Relaxed structures: W4PtCuAl10

The amount of Fe in W4PtCuAl10 was varied, by putting it in place of one Al atom (next to 8 Al and 4 W) in cells of 32 and 16 atoms. In each cell the atoms and the lattice relaxed.

W4PtCuAl10 (I4/mmm), relaxed in PBEsol (our DFT code):
{"group": "I4/mmm", "cell": {"a": 5.357, "c": 16.424}, "sites": [["Al", "4d", 0, 0.5, 0.25], ["Al", "16m", 0.2494, 0.2494, 0.1206], ["Cu", "2a", 0, 0, 0], ["Pt", "2b", 0, 0, 0.5], ["W", "4c", 0, 0.5, 0], ["W", "4e", 0, 0, 0.2511]]}

W4PtCuAl10 (I4/mmm), relaxed in SOGGA (VASP):
{"group": "I4/mmm", "cell": {"a": 5.349, "c": 16.397}, "sites": [["Al", "4d", 0, 0.5, 0.25], ["Al", "16m", 0.2494, 0.2494, 0.1207], ["Cu", "2a", 0, 0, 0], ["Pt", "2b", 0, 0, 0.5], ["W", "4c", 0, 0.5, 0], ["W", "4e", 0, 0, 0.2511]]}

W4PtCuAl10 (I4/mmm), relaxed in HSE06 (our DFT code):
{"group": "I4/mmm", "cell": {"a": 5.363, "c": 16.483}, "sites": [["Al", "4d", 0, 0.5, 0.25], ["Al", "16m", 0.25, 0.25, 0.1201], ["Cu", "2a", 0, 0, 0], ["Pt", "2b", 0, 0, 0.5], ["W", "4c", 0, 0.5, 0], ["W", "4e", 0, 0, 0.2511]]}

W4PtCuAl10 (I4/mmm), relaxed in HSE03 (our DFT code):
{"group": "I4/mmm", "cell": {"a": 5.367, "c": 16.486}, "sites": [["Al", "4d", 0, 0.5, 0.25], ["Al", "16m", 0.2499, 0.2499, 0.1202], ["Cu", "2a", 0, 0, 0], ["Pt", "2b", 0, 0, 0.5], ["W", "4c", 0, 0.5, 0], ["W", "4e", 0, 0, 0.2511]]}

Fe substituting for Al (next to 8 Al and 4 W) in W4PtCuAl10 (I4/mmm), 5% Fe, spin-polarized, relaxed in r2SCAN (our DFT code):
{"group": "C222", "cell": {"a": 7.597, "b": 16.367, "c": 7.584}, "sites": [["Al", "2b", 0, 0.5, 0], ["Al", "2c", 0, 0.5, 0.5], ["Al", "2d", 0, 0, 0.5], ["Al", "8l", 0.0009, 0.1267, 0.7511], ["Al", "8l", 0.0009, 0.3709, 0.7495], ["Al", "8l", 0.2491, 0.1268, 0.999], ["Al", "8l", 0.2493, 0.3711, 0.5008], ["Cu", "4k", 0.25, 0.25, 0.7505], ["Fe", "2a", 0, 0, 0], ["Pt", "4k", 0.25, 0.25, 0.2485], ["W", "4g", 0, 0.2497, 0], ["W", "4h", 0, 0.249, 0.5], ["W", "8l", 0.247, 0.4991, 0.2524]]}

Fe substituting for Al (next to 8 Al and 4 W) in W4PtCuAl10 (I4/mmm), 5% Fe, spin-polarized, relaxed in PBEsol (our DFT code):
{"group": "C222", "cell": {"a": 7.579, "b": 16.329, "c": 7.565}, "sites": [["Al", "2b", 0, 0.5, 0], ["Al", "2c", 0, 0.5, 0.5], ["Al", "2d", 0, 0, 0.5], ["Al", "8l", 0.0009, 0.1262, 0.7522], ["Al", "8l", 0.001, 0.3708, 0.7498], ["Al", "8l", 0.2481, 0.1264, 0.9991], ["Al", "8l", 0.2495, 0.371, 0.501], ["Cu", "4k", 0.25, 0.25, 0.7508], ["Fe", "2a", 0, 0, 0], ["Pt", "4k", 0.25, 0.25, 0.2486], ["W", "4g", 0, 0.2496, 0], ["W", "4h", 0, 0.249, 0.5], ["W", "8l", 0.2477, 0.499, 0.2516]]}

Fe substituting for Al (next to 8 Al and 4 W) in W4PtCuAl10 (I4/mmm), 5% Fe, spin-polarized, relaxed in SOGGA (VASP):
{"group": "C222", "cell": {"a": 7.566, "b": 16.31, "c": 7.551}, "sites": [["Al", "2b", 0, 0.5, 0], ["Al", "2c", 0, 0.5, 0.5], ["Al", "2d", 0, 0, 0.5], ["Al", "8l", 0.0008, 0.1262, 0.7522], ["Al", "8l", 0.001, 0.3709, 0.7498], ["Al", "8l", 0.2481, 0.1264, 0.9991], ["Al", "8l", 0.2496, 0.3711, 0.5009], ["Cu", "4k", 0.25, 0.25, 0.7508], ["Fe", "2a", 0, 0, 0], ["Pt", "4k", 0.25, 0.25, 0.2486], ["W", "4g", 0, 0.2497, 0], ["W", "4h", 0, 0.249, 0.5], ["W", "8l", 0.2479, 0.499, 0.2515]]}

Fe substituting for Al (next to 8 Al and 4 W) in W4PtCuAl10 (I4/mmm), 5% Fe, spin-polarized, relaxed in HSE06 (our DFT code):
{"group": "C222", "cell": {"a": 7.587, "b": 16.432, "c": 7.583}, "sites": [["Al", "2b", 0, 0.5, 0], ["Al", "2c", 0, 0.5, 0.5], ["Al", "2d", 0, 0, 0.5], ["Al", "8l", 0.0008, 0.1274, 0.7495], ["Al", "8l", 0.0008, 0.3705, 0.7485], ["Al", "8l", 0.2491, 0.3702, 0.4998], ["Al", "8l", 0.2497, 0.127, 0.9984], ["Cu", "4k", 0.25, 0.25, 0.7496], ["Fe", "2a", 0, 0, 0], ["Pt", "4k", 0.25, 0.25, 0.2435], ["W", "4g", 0, 0.2496, 0], ["W", "4h", 0, 0.249, 0.5], ["W", "8l", 0.2466, 0.4988, 0.2528]]}

Fe substituting for Al (next to 8 Al and 4 W) in W4PtCuAl10 (I4/mmm), 5% Fe, spin-polarized, relaxed in HSE03 (our DFT code):
{"group": "C222", "cell": {"a": 7.594, "b": 16.438, "c": 7.586}, "sites": [["Al", "2b", 0, 0.5, 0], ["Al", "2c", 0, 0.5, 0.5], ["Al", "2d", 0, 0, 0.5], ["Al", "8l", 0.0007, 0.1273, 0.75], ["Al", "8l", 0.0007, 0.3706, 0.7489], ["Al", "8l", 0.2491, 0.3705, 0.5001], ["Al", "8l", 0.2497, 0.1271, 0.9989], ["Cu", "4k", 0.25, 0.25, 0.75], ["Fe", "2a", 0, 0, 0], ["Pt", "4k", 0.25, 0.25, 0.2459], ["W", "4g", 0, 0.2496, 0], ["W", "4h", 0, 0.249, 0.5], ["W", "8l", 0.2466, 0.4989, 0.2528]]}

Fe substituting for Al (next to 8 Al and 4 W) in W4PtCuAl10 (I4/mmm), 10% Fe, spin-polarized, relaxed in r2SCAN (our DFT code):
{"group": "I-4m2", "cell": {"a": 5.376, "c": 16.256}, "sites": [["Al", "2c", 0, 0.5, 0.25], ["Al", "16j", 0.247, 0.2506, 0.8766], ["Cu", "2a", 0, 0, 0], ["Fe", "2d", 0, 0.5, 0.75], ["Pt", "2b", 0, 0, 0.5], ["W", "4e", 0, 0, 0.2508], ["W", "4f", 0, 0.5, 0.0006]]}

Fe substituting for Al (next to 8 Al and 4 W) in W4PtCuAl10 (I4/mmm), 10% Fe, spin-polarized, relaxed in PBEsol (our DFT code):
{"group": "I-4m2", "cell": {"a": 5.375, "c": 16.077}, "sites": [["Al", "2c", 0, 0.5, 0.25], ["Al", "16j", 0.2461, 0.2517, 0.8764], ["Cu", "2a", 0, 0, 0], ["Fe", "2d", 0, 0.5, 0.75], ["Pt", "2b", 0, 0, 0.5], ["W", "4e", 0, 0, 0.2507], ["W", "4f", 0, 0.5, 0.0006]]}

Fe substituting for Al (next to 8 Al and 4 W) in W4PtCuAl10 (I4/mmm), 10% Fe, spin-polarized, relaxed in SOGGA (VASP):
{"group": "I-4m2", "cell": {"a": 5.364, "c": 16.067}, "sites": [["Al", "2c", 0, 0.5, 0.25], ["Al", "16j", 0.2462, 0.2516, 0.8764], ["Cu", "2a", 0, 0, 0], ["Fe", "2d", 0, 0.5, 0.75], ["Pt", "2b", 0, 0, 0.5], ["W", "4e", 0, 0, 0.2507], ["W", "4f", 0, 0.5, 0.0006]]}

Fe substituting for Al (next to 8 Al and 4 W) in W4PtCuAl10 (I4/mmm), 10% Fe, spin-polarized, relaxed in HSE06 (our DFT code):
{"group": "I-4m2", "cell": {"a": 5.368, "c": 16.375}, "sites": [["Al", "2c", 0, 0.5, 0.25], ["Al", "16j", 0.2478, 0.2504, 0.877], ["Cu", "2a", 0, 0, 0], ["Fe", "2d", 0, 0.5, 0.75], ["Pt", "2b", 0, 0, 0.5], ["W", "4e", 0, 0, 0.2511], ["W", "4f", 0, 0.5, 0.0006]]}

Fe substituting for Al (next to 8 Al and 4 W) in W4PtCuAl10 (I4/mmm), 10% Fe, spin-polarized, relaxed in HSE03 (our DFT code):
{"group": "I-4m2", "cell": {"a": 5.372, "c": 16.374}, "sites": [["Al", "2c", 0, 0.5, 0.25], ["Al", "16j", 0.2478, 0.2504, 0.877], ["Cu", "2a", 0, 0, 0], ["Fe", "2d", 0, 0.5, 0.75], ["Pt", "2b", 0, 0, 0.5], ["W", "4e", 0, 0, 0.251], ["W", "4f", 0, 0.5, 0.0006]]}
